Relaxed structures: Mn5Ni

In Mn5Ni, every Mn atom was replaced by Fe, Cu or Re. Each began in the structure of Mn5Ni, and the atoms and the lattice relaxed within its symmetry.

Mn5Ni (P4/mmm), spin-polarized, relaxed in PBEsol (VASP) (doubtful):
{"group": "P4/mmm", "cell": {"a": 2.446, "c": 10.474}, "sites": [["Mn", "1a", 0, 0, 0], ["Mn", "2g", 0, 0, 0.3297], ["Mn", "2h", 0.5, 0.5, 0.1654], ["Ni", "1d", 0.5, 0.5, 0.5]]}

Cu5Ni (P4/mmm), relaxed in PBEsol (VASP):
{"group": "P4/mmm", "cell": {"a": 2.513, "c": 10.598}, "sites": [["Cu", "1a", 0, 0, 0], ["Cu", "2g", 0, 0, 0.3377], ["Cu", "2h", 0.5, 0.5, 0.1689], ["Ni", "1d", 0.5, 0.5, 0.5]]}

Re5Ni (P4/mmm), held on the lattice of Mn5Ni, relaxed in PBEsol (VASP):
{"group": "P4/mmm", "cell": {"a": 2.446, "c": 10.474}, "sites": [["Ni", "1d", 0.5, 0.5, 0.5], ["Re", "1a", 0, 0, 0], ["Re", "2g", 0, 0, 0.3504], ["Re", "2h", 0.5, 0.5, 0.1746]]}
